Relaxed structures: YIn3

In YIn3, every Y atom was replaced by Sc or La. Each began in the structure of YIn3, and the atoms and the lattice relaxed within its symmetry.

YIn3 (Pm-3m), relaxed in PBE (Quantum ESPRESSO):
{"group": "Pm-3m", "cell": {"a": 4.634}, "sites": [["In", "3c", 0, 0.5, 0.5], ["Y", "1a", 0, 0, 0]]}

LaIn3 (Pm-3m), relaxed in PBE (Quantum ESPRESSO):
{"group": "Pm-3m", "cell": {"a": 4.778}, "sites": [["In", "3c", 0, 0.5, 0.5], ["La", "1a", 0, 0, 0]]}
